Monoclinic La2WMoC3 from first principles

The starting structure is a calculated one from the Open Quantum Materials Database.

Structure relaxed by r2SCAN in our DFT code. Also run on that structure: the hybrid HSE06 (our DFT code). Relaxed separately: PBEsol (our DFT code) and the machine-learned potential PET-OMAD-S.

Computing times, on virtual CPUs of a shared AMD EPYC server
Method | k-points | One run
r2SCAN (our DFT code) | 11×7×11 | 1.9 min on 2 CPUs
r2SCAN (VASP) | 11×7×11 | not given
PBEsol (our DFT code) | 11×7×11 | 2.2 min on 1 CPU
r2SCAN+SOC (our DFT code) | 11×7×11 | 4.1 min on 2 CPUs
HSE06 (our DFT code) | 10×7×10 | 2.9 min on 8 CPUs
HISS (our DFT code) | 10×7×10 | 2.7 min on 8 CPUs
PET-OMAD-S | n/a | under 1 s on 1 CPU
One run is the wall time to compute the 7-atom cell from scratch, at fixed geometry with those k-points, plus any analysis of its bands, orbitals and charges, which differs between methods.

The formation energy's elemental references include diamond-cubic C. HSE06 tends to make a metal's bands too wide and its moments too large, so a GGA is often nearer to measurement. The density of states is a broadened average over interpolated bands, and can be 20% or more from the value at the Fermi level itself.

Monoclinic, Cm (No. 8), with a = 12.511 Å, b = 3.461 Å, c = 6.012 Å, β = 117.3°
C 2a (0.3514, 0, 0.083), 2a (0.6030, 0, 0.800), 2a (0.8588, 0, 0.524)
Mo 2a (0.7646, 0, 0.120)
La 2a (0.0008, 0, 0.001), 2a (0.2078, 0, 0.609)
W 2a (0.4420, 0, 0.482)

At 0 K, PBEsol finds no imaginary vibration at the zone centre.

Property | r2SCAN | HSE06 | PBEsol | PET-OMAD-S
Formation energy (eV/atom) | −0.304 | n/a | −0.221 | −0.208
Volume per atom (Å³) | 16.53 | n/a | 16.00 | 16.21
Bulk modulus (GPa) | n/a | n/a | 142 | 127
Density of states at E_F (states/eV per atom) | 0.38 | 0.26 | 0.41 | n/a
Shear modulus (GPa) | n/a | n/a | 79 | 60
Debye temperature from elasticity (K) | n/a | n/a | 393 | 345
Highest phonon at Γ (cm⁻¹) | n/a | n/a | 679 | 698

It has no band gap in r2SCAN. It has none in HSE06 or HISS either.